Relaxed structures: PbBrI

In PbBrI, one Pb atom in 8 was replaced by Sr, In or Sb. All runs used one cell of 24 atoms, in which the atoms and the lattice relaxed.

PbBrI (Pnma), relaxed in SG4 (VASP):
{"group": "Pnma", "cell": {"a": 8.522, "b": 4.362, "c": 10.51}, "sites": [["Br", "4c", 0.1599, 0.75, 0.9469], ["I", "4c", 0.0067, 0.25, 0.6728], ["Pb", "4c", 0.1673, 0.25, 0.1537]]}

PbBrI (Pnma), relaxed in r2SCAN+rVV10 (our DFT code):
{"group": "Pnma", "cell": {"a": 8.669, "b": 4.445, "c": 10.488}, "sites": [["Br", "4c", 0.1572, 0.75, 0.9466], ["I", "4c", 0.0003, 0.25, 0.6708], ["Pb", "4c", 0.1634, 0.25, 0.1547]]}

PbBrI (Pnma), relaxed in HSE06 (our DFT code):
{"group": "Pnma", "cell": {"a": 9.04, "b": 4.481, "c": 11.156}, "sites": [["Br", "4c", 0.1608, 0.75, 0.9553], ["I", "4c", 0.0134, 0.25, 0.682], ["Pb", "4c", 0.1276, 0.25, 0.1536]]}

PbBrI (Pnma), relaxed in PBE0-1/3 (our DFT code):
{"group": "Pnma", "cell": {"a": 8.914, "b": 4.466, "c": 11.126}, "sites": [["Br", "4c", 0.1609, 0.75, 0.9547], ["I", "4c", 0.0131, 0.25, 0.6829], ["Pb", "4c", 0.1326, 0.25, 0.1529]]}

Sr substituting for Pb in PbBrI (Pnma), 1 in 8, relaxed in r2SCAN (our DFT code):
24
Lattice="0 -8.9893 0 8.8409 -4.4947 -0.022 -0.0301 4.4947 10.7624" pbc="T T T"
Br 1.36 -5.606 0.515
Br 1.36 -1.136 0.515
Pb 7.469 -10.118 1.625
Pb 7.469 -5.613 1.625
I 4.449 -7.866 1.867
I 4.47 -3.371 1.892
I 8.822 -7.866 3.432
I -0.003 1.124 3.436
Pb 3.133 -5.66 3.768
Pb 3.133 -1.082 3.768
Br 5.828 -5.628 4.861
Br 5.828 -1.114 4.861
Br 3.011 -7.866 5.895
Br 2.989 -3.371 5.909
Sr 5.981 -7.866 7.061
Pb 5.656 -3.371 7.117
I 8.785 -10.073 7.211
I 8.785 -5.659 7.211
I 4.308 -5.592 8.891
I 4.308 -1.15 8.891
Pb 1.367 -3.371 9.108
Pb 1.277 1.124 9.131
Br 7.399 -7.866 10.122
Br 7.388 -3.371 10.151

Sr substituting for Pb in PbBrI (Pnma), 1 in 8, relaxed in PBEsol (our DFT code):
24
Lattice="0 -8.8246 0 8.5354 -4.4123 -0.0113 -0.017 4.4123 10.3914" pbc="T T T"
Br 1.329 -5.518 0.554
Br 1.329 -1.101 0.554
Pb 7.059 -9.935 1.583
Pb 7.059 -5.508 1.583
I 4.282 -7.722 1.782
I 4.27 -3.309 1.77
I 8.515 -7.721 3.394
I 0.008 1.103 3.384
Pb 2.826 -5.54 3.615
Pb 2.826 -1.078 3.615
Br 5.617 -5.497 4.641
Br 5.617 -1.122 4.641
Br 2.919 -7.721 5.746
Br 2.886 -3.309 5.746
Sr 5.874 -7.722 6.77
Pb 5.664 -3.309 6.832
I 8.517 -9.926 6.947
I 8.517 -5.517 6.947
I 4.2 -5.492 8.625
I 4.2 -1.127 8.625
Pb 1.486 -3.309 8.79
Pb 1.447 1.103 8.825
Br 7.149 -7.721 9.77
Br 7.162 -3.309 9.813

Sr substituting for Pb in PbBrI (Pnma), 1 in 8, relaxed in SG4 (VASP):
24
Lattice="0 -8.8038 0 8.5083 -4.4019 -0.012 -0.0177 4.4019 10.3905" pbc="T T T"
Br 1.325 -5.508 0.559
Br 1.325 -1.095 0.559
Pb 7.015 -9.912 1.578
Pb 7.015 -5.495 1.578
I 4.27 -7.703 1.787
I 4.254 -3.301 1.768
I 8.49 -7.703 3.387
I 0.01 1.1 3.378
Pb 2.795 -5.524 3.617
Pb 2.795 -1.079 3.617
Br 5.597 -5.476 4.632
Br 5.597 -1.127 4.632
Br 2.908 -7.703 5.745
Br 2.879 -3.301 5.749
Sr 5.867 -7.703 6.767
Pb 5.668 -3.301 6.821
I 8.491 -9.909 6.952
I 8.491 -5.498 6.952
I 4.183 -5.475 8.621
I 4.183 -1.128 8.621
Pb 1.498 -3.301 8.792
Pb 1.465 1.1 8.838
Br 7.13 -7.703 9.77
Br 7.144 -3.301 9.81

Sr substituting for Pb in PbBrI (Pnma), 1 in 8, relaxed in r2SCAN+rVV10 (our DFT code):
24
Lattice="0 -8.9462 0 8.6382 -4.4731 -0.0099 -0.0155 4.4731 10.4123" pbc="T T T"
Br 1.325 -5.591 0.555
Br 1.325 -1.119 0.555
Pb 7.152 -10.074 1.586
Pb 7.152 -5.582 1.586
I 4.286 -7.828 1.774
I 4.285 -3.355 1.771
I 8.576 -7.828 3.398
I 8.596 -3.355 3.385
Pb 2.88 -5.622 3.632
Pb 2.88 -1.088 3.632
Br 5.668 -5.58 4.647
Br 5.668 -1.13 4.647
Br 2.969 -7.828 5.759
Br 2.941 -3.355 5.759
Sr 5.969 -7.828 6.785
Pb 5.708 -3.355 6.853
I 0.015 -5.577 6.968
I 0.015 -1.132 6.968
I 4.288 -5.568 8.644
I 4.288 -1.142 8.644
Pb 1.506 -3.355 8.82
Pb 1.447 1.118 8.846
Br 7.261 -7.828 9.789
Br 7.271 -3.355 9.825

Sr substituting for Pb in PbBrI (Pnma), 1 in 8, relaxed in HSE06 (our DFT code):
24
Lattice="0 -8.9391 0 8.874 -4.4695 -0.0728 -0.0906 4.4695 11.3427" pbc="T T T"
Br 1.388 -5.559 0.46
Br 1.388 -1.145 0.46
Pb 7.595 -10.063 1.59
Pb 7.595 -5.581 1.59
I 4.584 -7.822 2.07
I 4.628 -3.352 2.11
I 0.016 -3.352 3.482
I 0.058 1.117 3.452
Pb 3.297 -5.632 4
Pb 3.297 -1.072 4
Br 5.88 -5.604 5.226
Br 5.88 -1.1 5.226
Br 2.978 -7.822 6.079
Br 2.93 -3.352 6.11
Sr 5.851 -7.822 7.442
Pb 5.486 -3.352 7.459
I 8.689 -9.996 7.679
I 8.689 -5.648 7.679
I 4.16 -5.561 9.229
I 4.16 -1.143 9.229
Pb 1.176 -3.352 9.652
Pb 1.075 1.117 9.679
Br 7.314 -7.822 10.648
Br 7.288 -3.352 10.689

Sr substituting for Pb in PbBrI (Pnma), 1 in 8, relaxed in PBE0-1/3 (our DFT code):
24
Lattice="0 -8.9594 0 8.8434 -4.4797 -0.0432 -0.0553 4.4797 11.0232" pbc="T T T"
Br 1.365 -5.573 0.479
Br 1.365 -1.146 0.479
Pb 7.534 -10.085 1.61
Pb 7.534 -5.594 1.61
I 4.511 -7.839 1.975
I 4.549 -3.36 2.008
I 0.028 1.12 3.423
I -0.001 -3.36 3.45
Pb 3.228 -5.644 3.879
Pb 3.228 -1.075 3.879
Br 5.847 -5.618 5.031
Br 5.847 -1.102 5.031
Br 2.991 -7.839 5.972
Br 2.963 -3.36 6.003
Sr 5.901 -7.839 7.24
Pb 5.553 -3.36 7.284
I 8.724 -10.021 7.432
I 8.724 -5.658 7.432
I 4.231 -5.569 9.037
I 4.231 -1.151 9.037
Pb 1.26 -3.36 9.345
Pb 1.157 1.12 9.376
Br 7.356 -7.84 10.357
Br 7.33 -3.36 10.39

In substituting for Pb in PbBrI (Pnma), 1 in 8, spin-polarized, relaxed in r2SCAN (our DFT code):
24
Lattice="0 -8.8997 0 8.9583 -4.4499 0.0459 0.0688 4.4499 10.9012" pbc="T T T"
Br 1.477 -5.56 0.557
Br 1.477 -1.115 0.557
Pb 7.764 -10.004 1.747
Pb 7.764 -5.571 1.747
I 4.558 -7.787 1.921
I 4.62 -3.337 1.977
I 0.169 -3.337 3.571
I 0.06 1.112 3.584
Pb 3.215 -5.549 3.742
Pb 3.215 -1.126 3.742
Br 5.906 -5.672 4.975
Br 5.906 -1.002 4.975
Br 2.949 -7.787 5.978
Br 3.129 -3.337 5.993
In 5.467 -7.787 7.056
Pb 5.827 -3.337 7.103
I 8.936 -10.013 7.446
I 8.936 -5.562 7.446
I 4.534 -5.597 8.959
I 4.534 -1.077 8.959
Pb 1.303 -3.337 9.219
Pb 1.316 1.112 9.174
Br 7.621 -3.337 10.44
Br 7.638 -7.787 10.496

In substituting for Pb in PbBrI (Pnma), 1 in 8, spin-polarized, relaxed in PBEsol (our DFT code):
24
Lattice="0 -8.6734 0 8.5694 -4.3367 0.0448 0.0659 4.3367 10.6085" pbc="T T T"
Br 1.426 -5.408 0.562
Br 1.426 -1.097 0.562
Pb 7.23 -9.754 1.68
Pb 7.23 -5.424 1.68
I 4.37 -7.589 1.846
I 4.415 -3.253 1.903
I 0.15 -3.253 3.497
I 0.074 1.084 3.512
Pb 2.89 -5.41 3.671
Pb 2.89 -1.096 3.671
Br 5.69 -5.508 4.803
Br 5.69 -0.997 4.803
Br 2.838 -7.589 5.87
Br 2.981 -3.253 5.872
In 5.471 -7.589 6.867
Pb 5.769 -3.253 6.923
I 8.518 -9.733 7.209
I 8.518 -5.445 7.209
I 4.321 -5.443 8.757
I 4.321 -1.063 8.757
Pb 1.423 1.084 8.919
Pb 1.442 -3.253 8.99
Br 7.26 -3.253 10.106
Br 7.282 -7.589 10.173

In substituting for Pb in PbBrI (Pnma), 1 in 8, spin-polarized, relaxed in r2SCAN+rVV10 (our DFT code):
24
Lattice="0 -8.8158 0 8.7218 -4.4079 0.0322 0.052 4.4079 10.5568" pbc="T T T"
Br 1.42 -5.499 0.584
Br 1.42 -1.113 0.584
Pb 7.38 -9.914 1.67
Pb 7.38 -5.514 1.67
I 4.391 -7.714 1.8
I 4.448 -3.306 1.86
I 0.106 -3.306 3.505
Pb 2.955 -5.49 3.617
I 8.725 -3.306 3.555
Pb 2.955 -1.122 3.617
Br 5.749 -5.612 4.773
Br 5.749 -0.999 4.773
Br 2.899 -7.714 5.829
Br 3.06 -3.306 5.845
In 5.479 -7.714 6.821
Pb 5.841 -3.306 6.898
I 8.734 -9.907 7.15
I 8.734 -5.521 7.15
I 4.443 -5.548 8.729
I 4.443 -1.064 8.729
Pb 1.428 -3.306 8.928
Pb 1.425 1.102 8.875
Br 7.407 -3.306 10.039
Br 7.435 -7.714 10.101

In substituting for Pb in PbBrI (Pnma), 1 in 8, spin-polarized, relaxed in PBE0-1/3 (our DFT code):
24
Lattice="0 -8.8641 0 8.9242 -4.432 0.0571 0.0795 4.432 11.415" pbc="T T T"
Br 1.507 -5.553 0.497
Br 1.507 -1.095 0.497
Pb 7.853 -9.965 1.786
Pb 7.853 -5.548 1.786
I 4.626 -7.756 2.167
I 4.688 -3.324 2.222
I 0.263 -3.324 3.59
I 0.168 1.108 3.608
Pb 3.316 -5.533 3.989
Pb 3.316 -1.115 3.989
Br 5.907 -5.656 5.289
Br 5.907 -0.992 5.289
Br 2.89 -7.756 6.207
Br 3.081 -3.324 6.213
In 5.331 -7.756 7.381
Pb 5.713 -3.324 7.359
I 8.824 -9.988 7.941
I 8.824 -5.524 7.941
I 4.449 -5.57 9.241
I 4.449 -1.078 9.241
Pb 1.191 -3.324 9.692
Pb 1.224 1.108 9.662
Br 7.585 -3.324 11.025
Br 7.575 -7.756 11.055

Sb substituting for Pb in PbBrI (Pnma), 1 in 8, spin-polarized, relaxed in r2SCAN (our DFT code):
24
Lattice="0 -8.9191 0 9.1716 -4.4595 0.2665 0.3202 4.4595 10.8802" pbc="T T T"
Br 1.489 -5.584 0.451
Br 1.489 -1.105 0.451
Pb 8.044 -10.016 2.001
Pb 8.044 -5.592 2.001
I 4.632 -7.804 2.069
I 4.69 -3.345 2.095
I 0.158 1.115 3.549
I 0.284 -3.345 3.572
Pb 3.374 -5.596 3.943
Pb 3.374 -1.093 3.943
Br 6.148 -5.603 5.023
Br 6.148 -1.086 5.023
Br 3.051 -7.804 6.005
Br 3.369 -3.345 6.229
Pb 6.182 -3.345 6.977
Sb 6.065 -7.804 7.45
I 9.243 -10.047 7.59
I 9.243 -5.562 7.59
I 4.987 -5.732 9.077
I 4.987 -0.957 9.077
Pb 1.459 1.115 9.065
Pb 1.375 -3.345 9.162
Br 8.026 -7.804 10.748
Br 8.041 -3.345 10.668

Sb substituting for Pb in PbBrI (Pnma), 1 in 8, spin-polarized, relaxed in PBEsol (our DFT code):
24
Lattice="0 -8.6763 0 8.7123 -4.3381 0.1289 0.1503 4.3381 10.5571" pbc="T T T"
Br 1.452 -5.414 0.558
Br 1.452 -1.093 0.558
Pb 7.398 -9.748 1.764
Pb 7.398 -5.435 1.764
I 4.444 -7.592 1.872
I 4.561 -3.254 1.977
I 0.196 -3.254 3.51
I 8.721 -3.254 3.624
Pb 2.947 -5.424 3.685
Pb 2.947 -1.083 3.685
Br 5.791 -5.558 4.866
Br 5.791 -0.949 4.866
Br 2.76 -7.592 5.753
Br 3.119 -3.254 5.91
Sb 5.671 -7.592 6.914
Pb 5.935 -3.254 6.938
I 8.726 -9.751 7.252
I 8.726 -5.432 7.252
I 4.551 -5.519 8.76
I 4.551 -0.988 8.76
Pb 1.496 1.085 8.818
Pb 1.444 -3.254 8.938
Br 7.487 -3.254 10.12
Br 7.498 -7.592 10.215

Sb substituting for Pb in PbBrI (Pnma), 1 in 8, spin-polarized, relaxed in r2SCAN+rVV10 (our DFT code):
24
Lattice="0 -8.8193 0 8.878 -4.4097 0.1498 0.1821 4.4097 10.5136" pbc="T T T"
Br 1.45 -5.497 0.571
Br 1.45 -1.118 0.571
Pb 7.555 -9.9 1.812
I 4.463 -7.717 1.841
Pb 7.555 -5.534 1.812
I 4.571 -3.307 1.924
I 0.164 -3.307 3.522
I 8.852 -3.307 3.65
Pb 3.041 -5.515 3.68
Pb 3.041 -1.099 3.68
Br 5.884 -5.613 4.809
Br 5.884 -1.001 4.809
Br 2.856 -7.717 5.732
Br 3.22 -3.307 5.924
Pb 6.066 -3.307 6.777
Sb 5.808 -7.717 7.022
I 8.965 -9.91 7.224
I 8.965 -5.524 7.224
I 4.729 -5.629 8.75
I 4.729 -0.985 8.75
Pb 1.507 1.102 8.791
Pb 1.463 -3.307 8.907
Br 7.673 -3.307 10.109
Br 7.709 -7.717 10.217

Sb substituting for Pb in PbBrI (Pnma), 1 in 8, spin-polarized, relaxed in PBE0-1/3 (our DFT code):
24
Lattice="0 -9.0086 0 9.7464 -4.5043 0.5603 0.6897 4.5043 10.8487" pbc="T T T"
Br 1.545 -5.691 0.177
Br 1.545 -1.065 0.177
I 4.675 -3.378 2.249
Pb 8.909 -10.116 2.32
I 4.799 -7.883 2.309
Pb 8.909 -5.649 2.32
I 0.519 -3.378 3.528
I 0.491 1.126 3.512
Pb 3.815 -5.658 4.217
Pb 3.815 -1.099 4.217
Br 6.621 -5.549 5.049
Br 6.621 -1.208 5.049
Br 3.552 -7.882 6.341
Br 3.852 -3.378 6.562
Pb 6.684 -3.378 7.04
Sb 6.855 -7.882 7.71
I 9.883 -10.193 7.766
I 9.883 -5.572 7.766
Pb 1.582 1.126 8.867
Pb 1.406 -3.378 9.013
I 5.781 -5.836 9.23
I 5.781 -0.921 9.23
Br 8.912 -3.378 11.108
Br 8.802 -7.883 11.152
